Relaxed structures: ZrRhPdAl

Films of ZrRhPdAl with (100) faces were cut to different thicknesses. Each has the bulk's composition, and bare surfaces. The in-plane lattice was held at the bulk's, and all atoms relaxed.

ZrRhPdAl (I-4m2), relaxed in PBEsol (GPAW):
{"group": "I-4m2", "cell": {"a": 4.139, "c": 7.346}, "sites": [["Al", "2b", 0, 0, 0.5], ["Pd", "2c", 0, 0.5, 0.25], ["Rh", "2d", 0, 0.5, 0.75], ["Zr", "2a", 0, 0, 0]]}

The (100) surface of ZrRhPdAl (I-4m2), 4.1 Å film, relaxed in r2SCAN (VASP):
8
Lattice="4.1757 0 0 0 7.3347 0 0 0 15.068" pbc="T T F"
Pd 0 5.927 6.313
Zr 2.088 3.256 6.391
Al 2.088 0.167 6.591
Rh 0 1.651 6.974
Rh 2.088 5.318 8.094
Al 0 3.834 8.477
Zr 0 6.924 8.677
Pd 2.088 2.26 8.755

The (100) surface of ZrRhPdAl (I-4m2), 4.1 Å film, relaxed in PBEsol (GPAW):
8
Lattice="4.1389 0 0 0 7.3457 0 0 0 15.068" pbc="T T F"
Pd 0 5.907 6.325
Zr 2.069 3.279 6.401
Al 2.069 0.169 6.568
Rh 0 1.664 6.971
Rh 2.069 5.336 8.097
Al 0 3.842 8.5
Pd 2.069 2.234 8.742
Zr 0 6.952 8.667

The (100) surface of ZrRhPdAl (I-4m2), 6.2 Å film, relaxed in r2SCAN (VASP):
12
Lattice="4.1757 0 0 0 7.3347 0 0 0 17.1359" pbc="T T F"
Zr 2.088 3.594 6.333
Al 2.088 0.123 6.4
Rh 0 1.815 6.65
Pd 0 5.586 6.551
Pd 2.088 1.992 8.568
Al 0 3.66 8.568
Rh 2.088 5.158 8.568
Zr 0 7.296 8.568
Rh 0 1.815 10.486
Pd 0 5.586 10.585
Al 2.088 0.123 10.736
Zr 2.088 3.594 10.803

The (100) surface of ZrRhPdAl (I-4m2), 6.2 Å film, relaxed in PBEsol (GPAW):
12
Lattice="4.1389 0 0 0 7.3457 0 0 0 17.1359" pbc="T T F"
Zr 2.069 3.601 6.345
Al 2.069 0.091 6.427
Pd 0 5.549 6.582
Rh 0 1.85 6.674
Pd 2.069 2.001 8.568
Al 0 3.686 8.568
Rh 2.069 5.224 8.568
Zr 0 7.308 8.568
Rh 0 1.85 10.462
Pd 0 5.549 10.554
Al 2.069 0.091 10.708
Zr 2.069 3.601 10.791

The (100) surface of ZrRhPdAl (I-4m2), 8.3 Å film, relaxed in r2SCAN (VASP):
16
Lattice="4.1757 0 0 0 7.3347 0 0 0 19.2039" pbc="T T F"
Zr 2.088 3.522 6.321
Al 2.088 0.137 6.372
Pd 0 5.651 6.465
Rh 0 1.822 6.681
Al 0 3.73 8.436
Rh 2.088 5.297 8.426
Zr 0 7.299 8.535
Pd 2.088 1.882 8.632
Pd 0 5.55 10.572
Zr 2.088 3.631 10.669
Al 2.088 0.062 10.767
Rh 0 1.63 10.778
Rh 2.088 5.49 12.523
Pd 2.088 1.983 12.739
Al 0 3.804 12.832
Zr 0 7.189 12.883

The (100) surface of ZrRhPdAl (I-4m2), 8.3 Å film, relaxed in PBEsol (GPAW):
16
Lattice="4.1389 0 0 0 7.3457 0 0 0 19.2039" pbc="T T F"
Al 2.069 0.117 6.385
Zr 2.069 3.563 6.364
Pd 0 5.584 6.52
Rh 0 1.851 6.697
Al 0 3.713 8.495
Rh 2.069 5.349 8.479
Zr 0 7.313 8.526
Pd 2.069 1.892 8.628
Pd 0 5.565 10.576
Al 2.069 0.041 10.709
Rh 0 1.676 10.725
Zr 2.069 3.64 10.678
Rh 2.069 5.524 12.507
Pd 2.069 1.912 12.684
Al 0 3.79 12.818
Zr 0 7.236 12.84
